Trigonal Li6Ni2Tl3 from first principles

The starting structure is that of Li8Pb3 (C2/m), with the Li on one of its sites replaced by Ni, and Pb replaced by Tl.

VASP relaxed the atoms and the lattice in PBE, with PBE PAW potentials (Li_sv, Ni_pv, Tl_d), a 520 eV cutoff, Gaussian smearing of 0.1 eV and 7×7×7 k-points along the computed cell's own vectors. The spins are collinear and spin–orbit coupling is left out, so no moment has an orbital part. An atom's moment is the part within a sphere round it, so the atoms' moments needn't add up to the cell's.

Computing times, on virtual CPUs of a shared server
Method | k-points | Work | Runs | Total CPU time
PBE (VASP) | 7×7×7 | 1 cell of 11 atoms, relaxed | 6 | 8.5 h
A total includes any relaxation, mostly from another method's geometry, and further runs for band edges, spin states, other properties or references, whose cells and meshes can differ.

The PBE formation energy is against the pure elements, each relaxed by the same method, and has no fitted corrections. In a test on known compounds, such values lay typically 0.05 eV per atom from measured enthalpies, and over 0.18 in one case of ten. It doesn't show whether the crystal is stable against other compounds.

The crystal is trigonal, R-3m (No. 166, hexagonal axes), with a = 4.481 Å, c = 30.949 Å. These and the sites are of the conventional cell, and the computed one has 11 atoms.

Element | Site | Position | Spin moment in PBE (μB)
Li | 6c | 0, 0, 0.0857 | 0.00
Li | 6c | 0, 0, 0.1784 | 0.00
Li | 6c | 0, 0, 0.2771 | 0.00
Ni | 6c | 0, 0, 0.3593 | 0.00
Tl | 6c | 0, 0, 0.4474 | 0.00
Tl | 3a | 0, 0, 0 | 0.00

Property | Method and value
Net spin moment of the 11-atom cell | PBE gives 0.00 μB
Formation energy | PBE gives −0.116 eV/atom
Volume | PBE gives 16.31 Å³ per atom

In PBE the state given has no atom with a moment of 0.1 μB or more, and no gap or one of under 0.1 eV. Its spins started with sizes of 1.5 μB on Ni. The crystal was first relaxed from a start with parallel spins, and two other patterns of signs were then tried at that geometry. Both ended with much the same moments as the first. An order that wasn't tried may lie lower. The relaxation kept the symmetry of the atoms and their starting spins. Any distortions of under 0.02 Å were then averaged out. The crystal started in the space group C2/m and ended in R-3m.